Relaxed structures: Bi4Si3O12

In Bi4Si3O12, one Bi atom in 8 was replaced by Mg, Zr or Cd. All runs used one cell of 38 atoms, in which the atoms and the lattice relaxed.

Bi4Si3O12 (I-43d), relaxed in r2SCAN+D3(BJ):
{"group": "I-43d", "cell": {"a": 10.253}, "sites": [["Bi", "16c", 0.0822, 0.4178, 0.5822], ["O", "48e", 0.0376, 0.3815, 0.1903], ["Si", "12b", 0, 0.25, 0.875]]}

Mg substituting for Bi in Bi4Si3O12 (I-43d), 1 in 8, spin-polarized, relaxed in r2SCAN:
{"group": "R3", "cell": {"a": 14.404, "c": 8.931}, "sites": [["Bi", "3a", 0, 0, 0.1577], ["Bi", "9b", 0.0547, 0.6078, 0.9455], ["Bi", "9b", 0.0548, 0.2702, 0.7721], ["Mg", "3a", 0, 0, 0.705], ["O", "9b", 0.0288, 0.1289, 0.3105], ["O", "9b", 0.0306, 0.9003, 0.8205], ["O", "9b", 0.0476, 0.6799, 0.5237], ["O", "9b", 0.0497, 0.3714, 0.0268], ["O", "9b", 0.1636, 0.7542, 0.0646], ["O", "9b", 0.1648, 0.4086, 0.5643], ["O", "9b", 0.1657, 0.01, 0.5902], ["O", "9b", 0.1666, 0.6793, 0.7609], ["Si", "9b", 0.1648, 0.7057, 0.5837], ["Si", "9b", 0.169, 0.4619, 0.083]]}

Mg substituting for Bi in Bi4Si3O12 (I-43d), 1 in 8, spin-polarized, relaxed in PBEsol:
{"group": "R3", "cell": {"a": 14.378, "c": 8.902}, "sites": [["Bi", "3a", 0, 0, 0.1551], ["Bi", "9b", 0.054, 0.6066, 0.9465], ["Bi", "9b", 0.0564, 0.2716, 0.7732], ["Mg", "3a", 0, 0, 0.7021], ["O", "9b", 0.0302, 0.1297, 0.3102], ["O", "9b", 0.0316, 0.9017, 0.8216], ["O", "9b", 0.0472, 0.6792, 0.5209], ["O", "9b", 0.0494, 0.3707, 0.0241], ["O", "9b", 0.1625, 0.7547, 0.0664], ["O", "9b", 0.1634, 0.4061, 0.5638], ["O", "9b", 0.1647, 0.0099, 0.5915], ["O", "9b", 0.1684, 0.6809, 0.7625], ["Si", "9b", 0.1651, 0.706, 0.5835], ["Si", "9b", 0.1687, 0.4617, 0.0835]]}

Mg substituting for Bi in Bi4Si3O12 (I-43d), 1 in 8, spin-polarized, relaxed in r2SCAN+D3(BJ):
{"group": "R3", "cell": {"a": 14.323, "c": 8.884}, "sites": [["Bi", "3a", 0, 0, 0.6542], ["Bi", "9b", 0.0537, 0.6059, 0.4465], ["Bi", "9b", 0.0567, 0.2713, 0.2728], ["Mg", "3a", 0, 0, 0.2012], ["O", "9b", 0.0291, 0.1289, 0.8094], ["O", "9b", 0.0307, 0.9007, 0.3208], ["O", "9b", 0.0473, 0.68, 0.0233], ["O", "9b", 0.0496, 0.371, 0.5266], ["O", "9b", 0.163, 0.7537, 0.5651], ["O", "9b", 0.1639, 0.4079, 0.0642], ["O", "9b", 0.1642, 0.0093, 0.0905], ["O", "9b", 0.1667, 0.6798, 0.2618], ["Si", "9b", 0.1649, 0.706, 0.0839], ["Si", "9b", 0.1694, 0.4623, 0.5831]]}

Zr substituting for Bi in Bi4Si3O12 (I-43d), 1 in 8, spin-polarized, relaxed in r2SCAN:
{"group": "R3", "cell": {"a": 14.491, "c": 8.909}, "sites": [["Bi", "3a", 0, 0, 0.1584], ["Bi", "9b", 0.0549, 0.2761, 0.7771], ["Bi", "9b", 0.0553, 0.6082, 0.9456], ["O", "9b", 0.0236, 0.8938, 0.8128], ["O", "9b", 0.0285, 0.13, 0.3068], ["O", "9b", 0.0469, 0.6803, 0.5238], ["O", "9b", 0.051, 0.3731, 0.0342], ["O", "9b", 0.1609, 0.0081, 0.5927], ["O", "9b", 0.1629, 0.4065, 0.5675], ["O", "9b", 0.1649, 0.7537, 0.0648], ["O", "9b", 0.1656, 0.6775, 0.7584], ["Si", "9b", 0.1638, 0.7085, 0.5838], ["Si", "9b", 0.1714, 0.4646, 0.0846], ["Zr", "3a", 0, 0, 0.6857]]}

Zr substituting for Bi in Bi4Si3O12 (I-43d), 1 in 8, spin-polarized, relaxed in PBEsol:
{"group": "R3", "cell": {"a": 14.4, "c": 8.948}, "sites": [["Bi", "3a", 0, 0, 0.1516], ["Bi", "9b", 0.0529, 0.6051, 0.9435], ["Bi", "9b", 0.0555, 0.4457, 0.4467], ["O", "9b", 0.0236, 0.8982, 0.817], ["O", "9b", 0.0295, 0.1315, 0.3013], ["O", "9b", 0.0464, 0.675, 0.5171], ["O", "9b", 0.053, 0.3715, 0.0407], ["O", "9b", 0.1504, 0.0065, 0.5901], ["O", "9b", 0.1616, 0.4033, 0.5699], ["O", "9b", 0.1628, 0.7502, 0.0678], ["O", "9b", 0.1658, 0.6767, 0.7587], ["Si", "9b", 0.1639, 0.7079, 0.5842], ["Si", "9b", 0.1748, 0.4675, 0.085], ["Zr", "3a", 0, 0, 0.6828]]}

Zr substituting for Bi in Bi4Si3O12 (I-43d), 1 in 8, spin-polarized, relaxed in r2SCAN+D3(BJ):
{"group": "R3", "cell": {"a": 14.413, "c": 8.865}, "sites": [["Bi", "3a", 0, 0, 0.155], ["Bi", "9b", 0.0543, 0.6062, 0.9466], ["Bi", "9b", 0.0558, 0.4463, 0.4446], ["O", "9b", 0.0241, 0.894, 0.8132], ["O", "9b", 0.0285, 0.13, 0.3054], ["O", "9b", 0.0466, 0.6806, 0.5239], ["O", "9b", 0.0508, 0.3726, 0.0335], ["O", "9b", 0.1602, 0.0073, 0.5927], ["O", "9b", 0.1622, 0.4062, 0.5672], ["O", "9b", 0.1644, 0.7533, 0.0653], ["O", "9b", 0.1657, 0.6781, 0.7595], ["Si", "9b", 0.1638, 0.7088, 0.5842], ["Si", "9b", 0.1716, 0.4647, 0.0843], ["Zr", "3a", 0, 0, 0.6838]]}

Cd substituting for Bi in Bi4Si3O12 (I-43d), 1 in 8, spin-polarized, relaxed in r2SCAN:
{"group": "R3", "cell": {"a": 14.465, "c": 8.932}, "sites": [["Bi", "3a", 0, 0, 0.1572], ["Bi", "9b", 0.0548, 0.2707, 0.7737], ["Bi", "9b", 0.0553, 0.608, 0.9486], ["Cd", "3a", 0, 0, 0.6727], ["O", "9b", 0.0276, 0.1272, 0.3112], ["O", "9b", 0.0363, 0.8974, 0.8249], ["O", "9b", 0.0474, 0.6853, 0.5302], ["O", "9b", 0.0501, 0.3714, 0.0218], ["O", "9b", 0.1634, 0.7553, 0.0644], ["O", "9b", 0.166, 0.411, 0.5624], ["O", "9b", 0.1671, 0.683, 0.7647], ["O", "9b", 0.1679, 0.0092, 0.5877], ["Si", "9b", 0.1629, 0.7059, 0.587], ["Si", "9b", 0.1688, 0.4609, 0.0801]]}

Cd substituting for Bi in Bi4Si3O12 (I-43d), 1 in 8, spin-polarized, relaxed in PBEsol:
{"group": "R3", "cell": {"a": 14.435, "c": 8.905}, "sites": [["Bi", "3a", 0, 0, 0.1538], ["Bi", "9b", 0.055, 0.6071, 0.9495], ["Bi", "9b", 0.057, 0.2727, 0.7738], ["Cd", "3a", 0, 0, 0.6743], ["O", "9b", 0.0293, 0.1283, 0.3097], ["O", "9b", 0.0372, 0.8991, 0.8274], ["O", "9b", 0.0473, 0.6852, 0.5276], ["O", "9b", 0.0497, 0.3712, 0.0191], ["O", "9b", 0.1626, 0.756, 0.0666], ["O", "9b", 0.1642, 0.4085, 0.5612], ["O", "9b", 0.1661, 0.0081, 0.5885], ["O", "9b", 0.1693, 0.6859, 0.7666], ["Si", "9b", 0.1637, 0.7068, 0.5868], ["Si", "9b", 0.1684, 0.4611, 0.0803]]}

Cd substituting for Bi in Bi4Si3O12 (I-43d), 1 in 8, spin-polarized, relaxed in r2SCAN+D3(BJ):
{"group": "R3", "cell": {"a": 14.389, "c": 8.884}, "sites": [["Bi", "3a", 0, 0, 0.1542], ["Bi", "9b", 0.0543, 0.6061, 0.9496], ["Bi", "9b", 0.0567, 0.272, 0.7742], ["Cd", "3a", 0, 0, 0.6698], ["O", "9b", 0.0278, 0.1271, 0.3105], ["O", "9b", 0.0362, 0.8977, 0.8252], ["O", "9b", 0.0472, 0.6857, 0.5303], ["O", "9b", 0.0498, 0.3709, 0.0208], ["O", "9b", 0.1627, 0.7552, 0.0644], ["O", "9b", 0.1651, 0.4104, 0.5625], ["O", "9b", 0.1674, 0.6837, 0.7658], ["O", "9b", 0.1676, 0.0089, 0.588], ["Si", "9b", 0.1631, 0.7063, 0.5874], ["Si", "9b", 0.1689, 0.4609, 0.0798]]}
